Pb3Hg2Zn3S8 (P3m1)

This crystal was built from Cd3Hg2Zn3S8 (P3m1; itself made from ZnS by substitution) by replacing Cd by Pb.

Method
HSE06: hybrid DFT (VASP), gave the structure
r2SCAN: meta-GGA DFT (VASP), relaxed for itself
PET-OMat-S: machine-learned potential, relaxed for itself

Computing times, on virtual CPUs of a shared Intel Xeon server
Method | k-points | One run
HSE06 (VASP) | 4×4×1 | 7.8 min on 16 CPUs
r2SCAN (VASP) | 8×8×1 | 5.1 min on 8 CPUs
PET-OMat-S | n/a | under 1 s on 1 CPU
One run is the wall time to compute the 16-atom cell from scratch, at fixed geometry with those k-points, plus any analysis of its bands, orbitals and charges, which differs between methods. Semilocal runs correct the energies, forces and stresses of HSE06 (VASP) for a coarse k-mesh, and a single run's time leaves them out.

A machine-learned potential finds that this structure, once disturbed, distorts and gains at least 60 meV per atom. Spin-orbit coupling is left out of the properties listed below, though the crystal holds Hg and Pb. The formation energy's elemental references include the S8 molecule. The HSE06 k-mesh is coarse, which can put its gap about 0.05 eV off.

Structure
The crystal is trigonal (P3m1). Its primitive cell in POSCAR format:
Pb3Hg2Zn3S8
1.0
0 3.4962 2.0186
0 -3.4962 2.0186
30.0585 0 0
S Zn Pb Hg
8 3 3 2
Direct
0 0 0.4667
0.6667 0.3333 0.1949
0.3333 0.6667 0.3482
0.3333 0.6667 0.0946
0 0 0.9754
0.6667 0.3333 0.7226
0.3333 0.6667 0.8218
0.3333 0.6667 0.6211
0.6667 0.3333 0.1131
0.6667 0.3333 0.6417
0.3333 0.6667 0.7397
0.3333 0.6667 0.2424
0 0 0.8694
0.3333 0.6667 0.5142
0 0 0.3785
0.3333 0.6667 0.0059

Properties
Property | HSE06 | r2SCAN | PET-OMat-S
Band gap (eV) | 1.25 | 0.64 | n/a
Formation energy (eV/atom) | −0.476 | −0.521 | −0.419
Volume per atom (Å³) | 26.52 | 26.20 | 27.05
Harmonic-mean electron mass (m_e) | n/a | 0.682 | n/a
Harmonic-mean hole mass (m_e) | n/a | 0.43 | n/a

In HSE06 the gap is indirect; the valence edge is mainly S p and Hg d.

Stability
At 0 K, PET-OMat-S finds a vibration that is very soft or unstable.